Relaxed structures from a DFT study of Al on Ge's site in GeO2 (P42/mnm)

They can include metastable forms and reference structures, such as a clean host or a free molecule. Learned potentials proposed many of the starting structures, and made any amorphous part.

A periodic cell (32 Ge and 64 O atoms), relaxed in HSE06:
96
Lattice="0 8.8233 -5.7402 8.8233 0 -5.7402 -8.8233 0 -5.7402" pbc="T T T"
O 0.854 7.969 -15.785
O -1.351 7.472 -14.35
O 0.854 3.558 -12.915
O -0.854 5.266 -12.915
Ge -2.206 6.617 -12.916
Ge 2.206 6.618 -12.915
O -3.557 7.969 -12.915
O 0.854 7.969 -12.915
O 5.266 7.969 -12.915
O -1.351 3.06 -11.48
Ge 0 4.412 -11.48
O -3.06 5.764 -11.48
O 1.351 5.763 -11.48
O -5.763 7.472 -11.48
O -1.352 7.471 -11.48
O 3.06 7.472 -11.48
O -0.854 0.854 -10.045
Ge -2.206 2.206 -10.046
Ge 2.206 2.206 -10.045
O -3.557 3.558 -10.045
O 0.854 3.558 -10.045
O 5.266 3.558 -10.045
O -5.266 5.266 -10.045
O -0.854 5.266 -10.045
O 3.558 5.266 -10.045
Ge -6.618 6.617 -10.046
Ge -2.206 6.617 -10.045
Ge 2.206 6.617 -10.046
Ge 6.618 6.617 -10.045
O -3.557 7.969 -10.045
O 0.854 7.969 -10.045
O 5.266 7.969 -10.045
Ge 0 0 -8.61
O -3.06 1.352 -8.61
O 1.351 1.351 -8.61
O -5.763 3.06 -8.61
O -1.352 3.06 -8.61
O 3.06 3.06 -8.61
Ge -4.412 4.412 -8.61
Ge 0 4.412 -8.61
Ge 4.412 4.412 -8.61
O -7.471 5.763 -8.61
O -3.06 5.763 -8.61
O 1.352 5.764 -8.61
O 5.763 5.763 -8.61
O -5.764 7.471 -8.61
O -1.351 7.472 -8.61
O 3.06 7.471 -8.61
O -5.266 0.854 -7.175
O -0.854 0.854 -7.175
O 3.558 0.854 -7.175
Ge -6.617 2.206 -7.176
Ge -2.206 2.206 -7.175
Ge 2.206 2.206 -7.176
Ge 6.617 2.206 -7.174
O -3.558 3.558 -7.175
O 0.854 3.558 -7.175
O 5.266 3.558 -7.175
O -5.266 5.266 -7.175
O -0.854 5.266 -7.175
O 3.558 5.266 -7.175
Ge -2.206 6.617 -7.176
Ge 2.206 6.617 -7.174
O 0.854 7.969 -7.175
Ge -4.412 0 -5.74
Ge 0 0 -5.74
Ge 4.412 0 -5.74
O -7.471 1.352 -5.74
O -3.06 1.351 -5.74
O 1.352 1.352 -5.74
O 5.763 1.351 -5.74
O -5.764 3.06 -5.74
O -1.351 3.06 -5.74
O 3.06 3.06 -5.74
Ge -4.412 4.412 -5.74
Ge 0 4.412 -5.74
Ge 4.412 4.412 -5.74
O -3.06 5.764 -5.74
O 1.351 5.763 -5.74
O -1.352 7.471 -5.74
O -5.266 0.854 -4.305
O -0.854 0.854 -4.305
O 3.558 0.854 -4.305
Ge -2.206 2.206 -4.306
Ge 2.206 2.206 -4.305
O 0.854 3.557 -4.305
O -0.854 5.266 -4.305
Ge -4.412 0 -2.87
Ge 0 0 -2.87
Ge 4.412 0 -2.87
O -3.06 1.352 -2.87
O 1.351 1.351 -2.87
O -1.352 3.06 -2.87
Ge 0 4.412 -2.87
O -0.854 0.854 -1.435
Ge 0 0 0

A periodic cell (1 Al, 31 Ge and 64 O atoms, charge -1), relaxed in HSE06:
96
Lattice="0 8.8233 -5.7402 8.8233 0 -5.7402 -8.8233 0 -5.7402" pbc="T T T"
O 0.859 7.964 -15.78
O -1.357 7.469 -14.351
O 0.851 3.563 -12.917
O -0.855 5.269 -12.917
Ge -2.207 6.618 -12.92
Ge 2.202 6.62 -12.917
O -3.557 7.969 -12.917
O 0.853 7.971 -12.918
O 5.26 7.973 -12.917
O -1.358 3.07 -11.482
Ge -0.006 4.408 -11.482
O -3.059 5.765 -11.482
O 1.349 5.764 -11.482
O -5.756 7.468 -11.482
O -1.354 7.472 -11.482
O 3.059 7.475 -11.482
Ge -4.416 8.819 -11.482
Ge 2.195 2.196 -10.062
Ge 6.628 6.629 -10.062
O -0.86 0.861 -10.039
Ge -2.178 2.179 -10.045
O -3.555 3.555 -10.045
O 0.85 3.563 -10.047
O 5.266 3.557 -10.046
O -5.269 5.27 -10.045
O -0.855 5.269 -10.046
O 3.556 5.268 -10.046
Ge -6.646 6.646 -10.045
Ge -2.207 6.618 -10.044
Ge 2.203 6.621 -10.046
O -3.557 7.969 -10.046
O 0.853 7.971 -10.045
O 5.26 7.973 -10.046
Ge -0.001 0.001 -8.644
O -3.067 1.354 -8.606
O 1.356 1.356 -8.611
O -5.766 3.059 -8.607
O -1.355 3.068 -8.606
O 3.057 3.059 -8.617
Ge -4.412 4.413 -8.616
Ge -0.001 4.412 -8.612
Ge 4.411 4.413 -8.608
O -7.47 5.757 -8.606
O -3.058 5.767 -8.607
O 1.354 5.757 -8.617
O 5.766 5.766 -8.617
O -5.757 7.471 -8.606
O -1.357 7.469 -8.612
O 3.066 7.471 -8.617
O -5.261 0.853 -7.177
O -0.854 0.855 -7.178
O 3.555 0.856 -7.177
Ge -6.629 2.196 -7.162
Ge -2.204 2.204 -7.177
Ge 2.206 2.207 -7.181
Ge 6.644 2.179 -7.178
O -3.557 3.557 -7.177
O 0.854 3.556 -7.177
O 5.268 3.555 -7.178
O -5.267 5.268 -7.177
O -0.851 5.262 -7.177
O 3.555 5.27 -7.178
Ge -2.196 6.629 -7.161
Ge 2.177 6.646 -7.178
O 0.859 7.964 -7.183
Ge -0.001 0.001 -5.742
Ge 4.415 0.006 -5.742
O -7.46 1.364 -5.742
O -3.06 1.35 -5.742
O 1.353 1.354 -5.741
O 5.754 1.358 -5.741
O -5.755 3.07 -5.742
O -1.35 3.061 -5.742
O 3.058 3.06 -5.742
Ge -4.412 4.413 -5.742
Ge 0.005 4.417 -5.742
Ge 4.411 4.413 -5.742
O -3.07 5.755 -5.742
O 1.357 5.755 -5.741
O -1.364 7.462 -5.742
O -5.261 0.852 -4.307
O -0.854 0.855 -4.305
O 3.555 0.856 -4.306
Ge -2.204 2.205 -4.306
Ge 2.206 2.208 -4.303
O 0.854 3.556 -4.306
O -0.851 5.262 -4.307
Ge -4.412 0.001 -2.872
Ge 4.411 0.001 -2.872
O -3.067 1.355 -2.877
O 1.355 1.356 -2.872
O -1.355 3.068 -2.877
Ge -0.001 4.412 -2.872
Ge -0.001 0.001 -2.839
O -0.86 0.861 -1.444
Al 0 0.002 -0.001

A periodic cell (1 Al, 31 Ge and 64 O atoms, net moment 1 μB), relaxed in HSE06:
96
Lattice="0 8.8233 -5.7402 8.8233 0 -5.7402 -8.8233 0 -5.7402" pbc="T T T"
O 0.866 7.958 -15.794
O -1.329 7.475 -14.365
O 0.854 3.56 -12.918
O -0.849 5.271 -12.922
Ge -2.202 6.615 -12.913
Ge 2.195 6.629 -12.916
O -3.552 7.968 -12.916
O 0.839 7.985 -12.926
O 5.264 7.97 -12.918
O 1.356 1.338 -11.466
O -1.356 3.062 -11.484
Ge -0.005 4.408 -11.483
Ge 4.401 4.423 -11.479
O -3.056 5.756 -11.481
O 1.345 5.768 -11.486
O -5.772 7.471 -11.469
O -1.351 7.471 -11.481
O 3.055 7.479 -11.487
O 7.485 7.467 -11.466
Ge 2.202 2.209 -10.063
Ge 6.614 6.622 -10.063
O -0.854 0.855 -10.037
Ge -2.188 2.189 -10.042
O -3.547 3.547 -10.047
O 0.852 3.558 -10.047
O 5.257 3.567 -10.045
O -5.237 5.237 -10.049
O -0.854 5.264 -10.047
O 3.551 5.273 -10.045
Ge -6.535 6.536 -10.048
Ge -2.204 6.611 -10.043
Ge 2.2 6.624 -10.047
O -3.562 7.962 -10.047
O 0.853 7.97 -10.044
O 5.266 7.972 -10.047
Ge -0.067 0.069 -8.576
O 1.349 1.33 -8.624
O -3.064 1.353 -8.602
O 5.75 1.36 -8.621
O -5.758 3.055 -8.606
O -1.353 3.065 -8.602
O 3.048 3.054 -8.614
O 7.464 3.073 -8.622
Ge -4.393 4.393 -8.604
Ge 0.001 4.412 -8.611
Ge 4.404 4.42 -8.609
O -7.477 5.776 -8.627
O -3.055 5.758 -8.606
O 1.351 5.758 -8.617
O 5.771 5.776 -8.614
O -5.775 7.477 -8.626
O -1.356 7.467 -8.612
O 3.066 7.473 -8.617
O -5.264 0.845 -7.172
O 3.553 0.85 -7.182
Ge -6.625 2.191 -7.165
Ge -2.221 2.221 -7.171
Ge 2.209 2.203 -7.174
Ge 6.636 2.188 -7.187
O -3.56 3.561 -7.166
O 0.856 3.552 -7.176
O 5.271 3.553 -7.19
O -5.271 5.271 -7.187
O -0.844 5.265 -7.172
O 3.552 5.272 -7.17
Ge -2.191 6.625 -7.165
Ge 2.17 6.654 -7.189
O 0.848 7.975 -7.179
O -0.875 0.876 -7.142
Al 8.772 0.051 -5.795
Ge 4.433 4.391 -5.758
Ge -4.406 0.003 -5.739
Ge 0 0 -5.725
Ge 4.416 0.006 -5.742
O -3.067 1.359 -5.737
O 1.353 1.352 -5.74
O 5.763 1.356 -5.744
O -5.762 3.068 -5.746
O -1.359 3.068 -5.737
O 3.067 3.056 -5.741
Ge -0.003 4.406 -5.739
O -3.068 5.762 -5.746
O 1.354 5.772 -5.728
O -5.266 0.853 -4.307
O -0.856 0.857 -4.304
O 3.56 0.854 -4.307
Ge -2.21 2.21 -4.304
Ge 2.212 2.204 -4.302
O 0.861 3.562 -4.306
O -0.852 5.266 -4.307
Ge -4.402 0.009 -2.875
Ge -0.002 0.002 -2.852
Ge 4.411 -0.001 -2.872
O 1.356 1.356 -2.871
Ge -0.009 4.403 -2.874
O -0.873 0.874 -1.468

A periodic cell (1 Al, 31 Ge and 64 O atoms, charge +1), relaxed in HSE06:
96
Lattice="0 8.8233 -5.7402 8.8233 0 -5.7402 -8.8233 0 -5.7402" pbc="T T T"
O 1.023 8.322 -15.906
O -1.303 7.471 -14.383
O 0.876 3.514 -12.929
O -0.828 5.256 -12.931
Ge -2.184 6.627 -12.931
Ge 2.177 6.646 -12.935
O -3.546 7.989 -12.925
O 0.835 8.009 -12.946
O 5.272 7.963 -12.915
Al 8.568 8.78 -11.555
O -1.343 3.059 -11.488
Ge 0.006 4.391 -11.484
Ge 4.418 4.453 -11.479
O -3.034 5.769 -11.499
O 1.337 5.759 -11.502
O 5.735 5.754 -11.49
O -5.718 7.466 -11.493
O -1.335 7.467 -11.493
O 3.05 7.465 -11.498
O 1.341 0.716 -10.95
O 0.843 3.485 -10.055
O -3.527 3.572 -10.06
O 5.219 3.551 -10.059
O -0.841 5.249 -10.05
O 3.522 5.241 -10.063
O -5.212 5.251 -10.063
Ge -6.468 6.552 -10.074
Ge -2.183 6.619 -10.056
Ge 2.187 6.62 -10.062
Ge 6.592 6.612 -10.052
O 0.859 7.978 -10.051
O -0.962 0.841 -10.02
Ge -2.22 2.2 -10.042
O -3.54 7.96 -10.048
O 5.257 7.97 -10.049
Ge 2.218 2.157 -9.942
O -5.708 3.099 -8.691
O -7.49 5.832 -8.672
Ge -0.092 0.123 -8.579
O -3.111 1.379 -8.592
O -1.369 3.065 -8.592
O 3.059 3.062 -8.587
O 7.462 3.085 -8.631
Ge -4.354 4.429 -8.619
Ge 0.001 4.397 -8.61
Ge 4.398 4.426 -8.611
O 1.351 5.748 -8.627
O -3.053 5.756 -8.613
O 5.763 5.776 -8.617
O -5.741 7.46 -8.627
O -1.36 7.467 -8.617
O 3.056 7.464 -8.623
Ge 0.002 8.821 -8.599
Ge 4.402 8.817 -8.616
O 1.315 1.391 -8.521
Ge -6.497 2.301 -7.321
O 3.556 0.849 -7.175
O -5.314 0.851 -7.167
Ge -2.234 2.221 -7.164
Ge 6.633 2.209 -7.186
O -3.605 3.543 -7.156
O 0.863 3.584 -7.155
O 5.278 3.565 -7.197
O -5.306 5.227 -7.188
O -0.856 5.269 -7.179
O 3.551 5.271 -7.178
Ge -2.208 6.603 -7.184
Ge 2.154 6.665 -7.189
O 0.813 7.967 -7.197
O -0.901 0.875 -7.136
Ge 2.216 2.222 -7.143
O 5.754 1.36 -5.753
Ge 4.452 4.41 -5.774
Ge -4.394 0.005 -5.731
Ge 0 -0.001 -5.731
Ge 4.409 0.006 -5.746
O -3.078 1.361 -5.733
O 1.345 1.362 -5.737
O -5.901 2.911 -5.736
O -1.371 3.075 -5.738
O 3.076 3.064 -5.74
Ge -0.01 4.427 -5.742
O 1.343 5.824 -5.712
O -1.396 7.421 -5.738
O -5.217 0.864 -4.263
O -0.843 0.859 -4.304
O 3.547 0.851 -4.313
Ge -2.206 2.21 -4.308
Ge 2.205 2.201 -4.341
O 0.867 3.575 -4.314
O -0.869 5.268 -4.317
Ge -4.373 0.005 -2.86
O -3.051 1.362 -2.873
O 1.383 1.379 -2.865
Ge -0.013 4.412 -2.894
O -0.852 0.904 -1.47

A periodic cell (1 Al, 31 Ge and 64 O atoms, net moment 1 μB), relaxed in HSE06:
96
Lattice="0 8.8233 -5.7402 8.8233 0 -5.7402 -8.8233 0 -5.7402" pbc="T T T"
O 0.86 7.964 -15.78
O -1.353 7.471 -14.355
O 3.064 7.472 -14.347
O 0.853 3.56 -12.913
O -0.854 5.268 -12.918
Ge -2.206 6.618 -12.916
Ge 2.205 6.619 -12.914
O -3.556 7.968 -12.918
O 0.856 7.968 -12.917
O 5.264 7.971 -12.913
Al 0 0.002 -11.48
O -1.353 3.064 -11.48
Ge -0.004 4.414 -11.481
O -3.059 5.763 -11.481
O 1.35 5.764 -11.48
O -5.76 7.471 -11.481
O -1.351 7.472 -11.48
O 3.06 7.475 -11.48
Ge -4.409 8.819 -11.481
Ge 2.203 2.204 -10.053
Ge 6.621 6.621 -10.054
O -0.858 0.86 -10.041
Ge -2.187 2.188 -10.041
O -3.555 3.555 -10.045
O 0.852 3.56 -10.048
O 5.267 3.556 -10.045
O -5.267 5.269 -10.045
O -0.854 5.268 -10.043
O 3.558 5.267 -10.045
Ge -6.636 6.637 -10.042
Ge -2.206 6.617 -10.045
Ge 2.204 6.619 -10.046
O -3.557 7.969 -10.043
O 0.854 7.969 -10.045
O 5.263 7.971 -10.048
Ge 0 0.001 -8.63
O -3.063 1.351 -8.607
O 1.354 1.353 -8.615
O -5.765 3.06 -8.61
O -1.351 3.065 -8.607
O 3.059 3.059 -8.611
Ge -4.411 4.412 -8.613
Ge 0.001 4.412 -8.61
Ge 4.412 4.412 -8.608
O -7.471 5.759 -8.607
O -3.058 5.765 -8.61
O 1.352 5.759 -8.614
O 5.766 5.765 -8.611
O -1.353 7.471 -8.607
O 3.064 7.473 -8.614
O -5.263 0.854 -7.173
O -0.854 0.856 -7.178
O 3.557 0.856 -7.177
Ge -6.619 2.204 -7.168
Ge -2.204 2.205 -7.174
Ge 2.206 2.206 -7.177
Ge 6.636 2.188 -7.178
O -3.557 3.557 -7.175
O 0.855 3.556 -7.177
O 5.268 3.555 -7.176
O -5.265 5.267 -7.175
O -0.852 5.265 -7.173
O 3.557 5.269 -7.176
Ge -2.202 6.62 -7.167
Ge 2.187 6.637 -7.179
O 0.859 7.964 -7.179
Ge 0 0.001 -5.742
Ge 4.41 0.005 -5.74
O -3.06 1.349 -5.74
O -7.463 1.359 -5.741
O 1.354 1.352 -5.74
O 5.761 1.354 -5.74
O -5.757 3.066 -5.74
O -1.349 3.061 -5.74
O 3.06 3.06 -5.74
Ge -4.411 4.412 -5.74
Ge 0.005 4.41 -5.741
Ge 4.412 4.412 -5.74
O -3.065 5.757 -5.74
O 1.355 5.76 -5.74
O -1.359 7.465 -5.74
O -5.263 0.853 -4.308
O -0.853 0.855 -4.303
O 3.557 0.856 -4.303
Ge -2.203 2.204 -4.308
Ge 2.207 2.207 -4.304
O 0.855 3.557 -4.303
O -0.851 5.264 -4.308
Ge -4.411 0.001 -2.87
Ge 0.001 -0.001 -2.85
Ge 4.412 0 -2.87
O -3.063 1.352 -2.874
O 1.354 1.353 -2.866
O -1.351 3.064 -2.874
Ge 0.001 4.412 -2.87
O -0.858 0.86 -1.439

A periodic cell (32 Ge and 64 O atoms), relaxed in DD-RSH-CAM:
96
Lattice="0 8.8233 -5.7402 8.8233 0 -5.7402 -8.8233 0 -5.7402" pbc="T T T"
O 0.851 7.972 -15.785
O -1.354 7.469 -14.35
O 0.851 3.561 -12.915
O -0.851 5.263 -12.915
Ge -2.206 6.617 -12.916
Ge 2.206 6.618 -12.915
O -3.561 7.972 -12.915
O 0.851 7.972 -12.915
O 5.263 7.972 -12.915
O -1.354 3.057 -11.48
Ge 0 4.412 -11.48
O -3.057 5.767 -11.48
O 1.355 5.766 -11.48
O -5.766 7.469 -11.48
O -1.355 7.468 -11.48
O 3.057 7.469 -11.48
O -0.851 0.851 -10.045
Ge -2.206 2.206 -10.046
Ge 2.206 2.206 -10.045
O -3.561 3.561 -10.045
O 0.851 3.561 -10.045
O 5.263 3.561 -10.045
O -5.263 5.263 -10.045
O -0.851 5.263 -10.045
O 3.561 5.263 -10.045
Ge -6.618 6.617 -10.046
Ge -2.206 6.617 -10.045
Ge 2.206 6.617 -10.046
Ge 6.618 6.617 -10.045
O -3.561 7.972 -10.045
O 0.851 7.972 -10.045
O 5.263 7.972 -10.045
Ge 0 0 -8.61
O -3.057 1.355 -8.61
O 1.354 1.354 -8.61
O -5.766 3.057 -8.61
O -1.355 3.057 -8.61
O 3.057 3.057 -8.61
Ge -4.412 4.412 -8.61
Ge 0 4.412 -8.61
Ge 4.412 4.412 -8.61
O -7.468 5.767 -8.61
O -3.057 5.766 -8.61
O 1.355 5.767 -8.61
O 5.766 5.766 -8.61
O -5.767 7.468 -8.61
O -1.354 7.469 -8.61
O 3.057 7.468 -8.61
O -5.263 0.851 -7.175
O -0.851 0.851 -7.175
O 3.561 0.851 -7.175
Ge -6.617 2.206 -7.176
Ge -2.206 2.206 -7.175
Ge 2.206 2.206 -7.176
Ge 6.617 2.206 -7.174
O -3.561 3.561 -7.175
O 0.851 3.561 -7.175
O 5.263 3.561 -7.175
O -5.263 5.263 -7.175
O -0.851 5.263 -7.175
O 3.561 5.263 -7.175
Ge -2.206 6.617 -7.176
Ge 2.206 6.617 -7.174
O 0.851 7.972 -7.175
Ge -4.412 0 -5.74
Ge 0 0 -5.74
Ge 4.412 0 -5.74
O -7.468 1.355 -5.74
O -3.057 1.355 -5.74
O 1.355 1.355 -5.74
O 5.766 1.354 -5.74
O -5.767 3.057 -5.74
O -1.355 3.057 -5.74
O 3.057 3.057 -5.74
Ge -4.412 4.412 -5.74
Ge 0 4.412 -5.74
Ge 4.412 4.412 -5.74
O -3.057 5.767 -5.74
O 1.354 5.766 -5.74
O -1.355 7.468 -5.74
O -5.263 0.851 -4.305
O -0.851 0.851 -4.305
O 3.561 0.851 -4.305
Ge -2.206 2.206 -4.306
Ge 2.206 2.206 -4.305
O 0.851 3.561 -4.305
O -0.851 5.263 -4.305
Ge -4.412 0 -2.87
Ge 0 0 -2.87
Ge 4.412 0 -2.87
O -3.057 1.355 -2.87
O 1.355 1.355 -2.87
O -1.355 3.057 -2.87
Ge 0 4.412 -2.87
O -0.851 0.851 -1.435
Ge 0 0 0

A periodic cell (1 Al, 31 Ge and 64 O atoms, charge +1), relaxed in DD-RSH-CAM:
96
Lattice="0 8.8233 -5.7402 8.8233 0 -5.7402 -8.8233 0 -5.7402" pbc="T T T"
O 1 8.339 -15.89
O -1.315 7.471 -14.376
O 0.872 3.524 -12.934
O -0.825 5.255 -12.935
Ge -2.186 6.626 -12.926
Ge 2.177 6.645 -12.938
O -3.554 7.989 -12.926
O 0.828 8.009 -12.943
O 5.27 7.965 -12.917
Al 8.567 8.782 -11.553
O -1.343 3.051 -11.491
Ge 0.005 4.392 -11.487
Ge 4.441 4.475 -11.477
O -3.031 5.767 -11.499
O 1.342 5.763 -11.502
O 7.426 7.429 -11.477
O -5.734 7.468 -11.491
O -1.338 7.468 -11.493
O 3.045 7.462 -11.499
Ge 0 8.822 -11.47
O 1.316 0.702 -10.92
O 0.835 3.489 -10.054
O -3.529 3.572 -10.062
O 5.217 3.556 -10.062
O -5.2 5.247 -10.066
O -0.838 5.247 -10.051
O 3.53 5.241 -10.067
Ge -6.457 6.537 -10.069
Ge -2.184 6.619 -10.062
Ge 2.188 6.619 -10.059
O 0.855 7.979 -10.053
O -0.968 0.844 -10.011
Ge -2.22 2.2 -10.04
Ge 6.596 6.619 -10.049
O -3.545 7.96 -10.048
O 5.253 7.973 -10.049
Ge 2.212 2.15 -9.94
O -5.709 3.101 -8.695
O -7.479 5.827 -8.668
Ge -0.093 0.125 -8.576
O -3.109 1.383 -8.589
O -1.377 3.067 -8.59
O 3.055 3.056 -8.587
Ge -4.349 4.427 -8.617
Ge -0.001 4.397 -8.611
Ge 4.398 4.422 -8.613
O 1.353 5.749 -8.629
O -3.047 5.757 -8.612
O 5.771 5.78 -8.619
O -5.744 7.458 -8.627
O -1.364 7.461 -8.622
O 3.054 7.465 -8.625
Ge 0.001 8.818 -8.601
Ge 4.402 8.819 -8.616
O 1.318 1.395 -8.515
Ge -6.496 2.304 -7.328
O -5.307 0.848 -7.172
O 3.56 0.845 -7.176
Ge -2.235 2.22 -7.163
Ge 6.634 2.206 -7.19
O -3.605 3.547 -7.151
O 0.855 3.587 -7.156
O 5.277 3.565 -7.199
O -5.292 5.225 -7.182
O -0.851 5.271 -7.176
O 3.561 5.266 -7.18
Ge -2.202 6.609 -7.185
Ge 2.153 6.668 -7.195
O 0.813 7.971 -7.201
O -0.896 0.876 -7.134
Ge 2.214 2.224 -7.141
O 5.761 1.361 -5.755
Ge 4.457 4.407 -5.779
O -3.074 5.762 -5.75
Ge -4.395 0.002 -5.733
Ge 4.41 0.008 -5.748
O -3.075 1.361 -5.732
O 1.349 1.362 -5.738
O -5.929 2.884 -5.737
O -1.377 3.072 -5.735
O 3.074 3.065 -5.742
Ge -0.009 4.426 -5.741
O 1.355 5.827 -5.716
O -5.222 0.854 -4.265
O -0.84 0.854 -4.303
O 3.554 0.85 -4.315
Ge -2.206 2.208 -4.306
Ge 2.208 2.201 -4.348
O 0.863 3.578 -4.316
O -0.86 5.271 -4.316
Ge -4.375 0.004 -2.862
O -3.051 1.364 -2.876
O 1.39 1.387 -2.874
O -1.363 3.079 -2.893
Ge -0.014 4.41 -2.894
O -0.852 0.896 -1.474

A periodic cell (1 Al, 31 Ge and 64 O atoms, net moment 1 μB), relaxed in DD-RSH-CAM:
96
Lattice="0 8.8233 -5.7402 8.8233 0 -5.7402 -8.8233 0 -5.7402" pbc="T T T"
O 0.853 7.972 -15.785
Ge -0.002 8.821 -14.378
Ge 0.002 4.417 -14.344
O 1.354 5.765 -14.347
O -1.375 7.448 -14.349
O 0.857 3.569 -12.915
O -0.852 5.264 -12.913
Ge -2.205 6.619 -12.9
Ge 2.204 6.623 -12.917
O -3.559 7.971 -12.913
O 0.846 7.973 -12.919
O 5.29 7.962 -12.903
O -1.353 3.056 -11.481
Ge 0 4.408 -11.481
O -3.057 5.767 -11.481
O 1.359 5.768 -11.48
O -5.768 7.47 -11.48
O -1.354 7.469 -11.48
O 3.065 7.469 -11.48
O -3.566 3.545 -10.052
O -5.278 5.257 -10.052
Ge -2.205 6.618 -10.061
O 5.29 7.962 -10.057
O -0.851 0.853 -10.044
Ge -2.179 2.182 -10.043
Ge 2.214 2.214 -10.045
O 0.856 3.569 -10.046
O 5.267 3.568 -10.041
O -0.852 5.264 -10.048
O 3.568 5.266 -10.042
Ge -6.641 6.643 -10.042
Ge 2.203 6.623 -10.044
Ge 6.559 6.56 -9.981
O -3.56 7.971 -10.048
O 0.846 7.974 -10.041
Ge -4.406 0.003 -8.604
O -3.059 1.355 -8.606
O 1.36 1.36 -8.609
O -5.768 3.055 -8.615
O -1.357 3.071 -8.603
O 3.055 3.055 -8.605
O 7.467 3.071 -8.617
Ge -4.43 4.393 -8.627
Ge 0.003 4.417 -8.616
Ge 4.393 4.393 -8.594
O -3.079 5.744 -8.643
O 5.744 5.744 -8.578
O 1.354 5.765 -8.614
O -1.375 7.448 -8.613
O -5.752 7.466 -8.604
O 3.072 7.467 -8.617
Ge -0.003 8.82 -8.581
O -0.851 0.846 -7.18
O 3.571 0.842 -7.177
O -5.255 0.857 -7.175
Ge -6.61 2.214 -7.176
Ge -2.201 2.203 -7.176
Ge 2.198 2.198 -7.175
Ge 6.644 2.183 -7.178
O 5.257 3.546 -7.169
O -3.557 3.569 -7.179
O 0.843 3.571 -7.177
O -5.255 5.266 -7.179
O -0.861 5.29 -7.163
O 3.545 5.257 -7.169
Ge -2.264 6.559 -7.239
Ge 2.183 6.644 -7.179
O 0.854 7.972 -7.176
Ge -4.415 -0.001 -5.741
Ge 0 0 -5.741
Ge 4.41 0.005 -5.74
Al -8.712 0.109 -5.74
O 5.771 1.343 -5.74
O -7.423 1.401 -5.74
O -3.056 1.359 -5.74
O 1.352 1.352 -5.74
O 3.046 3.046 -5.74
O -5.75 3.074 -5.741
O -1.353 3.065 -5.74
Ge -4.422 4.401 -5.74
Ge 0.005 4.41 -5.741
Ge 4.406 4.406 -5.74
O -3.049 5.775 -5.74
O 1.343 5.772 -5.74
O -1.329 7.494 -5.74
O -0.85 0.845 -4.301
O 3.571 0.842 -4.303
O -5.254 0.856 -4.306
Ge -2.2 2.203 -4.305
Ge 2.198 2.198 -4.306
O 0.843 3.571 -4.303
O -0.862 5.29 -4.318
Ge -4.406 0.003 -2.876
O -3.058 1.355 -2.874
O 1.36 1.36 -2.872
O -0.852 0.853 -1.436

A periodic cell (1 Al, 31 Ge and 64 O atoms, charge -1), relaxed in DD-RSH-CAM:
96
Lattice="0 8.8233 -5.7402 8.8233 0 -5.7402 -8.8233 0 -5.7402" pbc="T T T"
O 0.858 7.965 -15.774
O -1.36 7.465 -14.351
O 0.847 3.567 -12.917
O -0.852 5.265 -12.917
Ge -2.207 6.618 -12.92
Ge 2.203 6.62 -12.917
O -3.56 7.972 -12.917
O 0.85 7.973 -12.917
O 5.256 7.976 -12.917
O -1.359 3.065 -11.482
Ge -0.007 4.408 -11.482
O -3.056 5.768 -11.482
O 1.353 5.768 -11.482
O -5.761 7.466 -11.482
O -1.357 7.469 -11.482
O 3.056 7.471 -11.482
Ge -4.417 8.819 -11.482
Ge 2.196 2.197 -10.061
Ge 6.627 6.628 -10.061
O -0.859 0.86 -10.034
Ge -2.178 2.179 -10.045
O -3.559 3.559 -10.045
O 0.847 3.567 -10.047
O 5.263 3.561 -10.046
O -5.265 5.266 -10.046
O -0.852 5.265 -10.046
O 3.56 5.265 -10.046
Ge -6.646 6.647 -10.045
Ge -2.207 6.618 -10.044
Ge 2.203 6.621 -10.046
O -3.56 7.972 -10.046
O 0.85 7.973 -10.046
O 5.256 7.976 -10.046
Ge -0.001 0.001 -8.643
O -3.063 1.357 -8.606
O 1.359 1.36 -8.611
O -5.769 3.056 -8.608
O -1.357 3.064 -8.606
O 3.054 3.056 -8.615
Ge -4.412 4.413 -8.616
Ge -0.001 4.412 -8.612
Ge 4.411 4.413 -8.608
O -7.467 5.761 -8.606
O -3.055 5.77 -8.608
O 1.356 5.761 -8.617
O 5.768 5.769 -8.616
O -5.761 7.468 -8.606
O -1.361 7.465 -8.613
O 3.062 7.468 -8.617
O -5.257 0.849 -7.177
O -0.851 0.852 -7.177
O 3.559 0.853 -7.177
Ge -6.627 2.198 -7.163
Ge -2.204 2.204 -7.177
Ge 2.206 2.207 -7.18
Ge 6.645 2.179 -7.178
O -3.561 3.561 -7.177
O 0.851 3.56 -7.177
O 5.264 3.559 -7.178
O -5.264 5.265 -7.177
O -0.848 5.258 -7.177
O 3.558 5.266 -7.178
Ge -2.197 6.628 -7.162
Ge 2.176 6.647 -7.178
O 0.857 7.966 -7.189
Ge -0.001 0.001 -5.742
Ge 4.415 0.006 -5.742
O -7.453 1.372 -5.742
O -3.057 1.354 -5.741
O 1.356 1.357 -5.741
O 5.759 1.359 -5.741
O -5.758 3.067 -5.742
O -1.354 3.058 -5.742
O 3.055 3.057 -5.742
Ge -4.412 4.413 -5.742
Ge 0.005 4.417 -5.742
Ge 4.411 4.412 -5.742
O -3.067 5.758 -5.742
O 1.359 5.76 -5.741
O -1.372 7.454 -5.742
O -5.257 0.849 -4.307
O -0.851 0.852 -4.306
O 3.559 0.853 -4.306
Ge -2.204 2.205 -4.306
Ge 2.206 2.207 -4.303
O 0.851 3.56 -4.306
O -0.848 5.258 -4.307
Ge -4.412 0.001 -2.872
Ge 4.411 0.001 -2.872
O -3.063 1.357 -2.877
O 1.359 1.36 -2.872
O -1.357 3.064 -2.877
Ge -0.001 4.413 -2.871
Ge -0.001 0.001 -2.84
O -0.859 0.86 -1.45
Al 0 0.002 -0.001
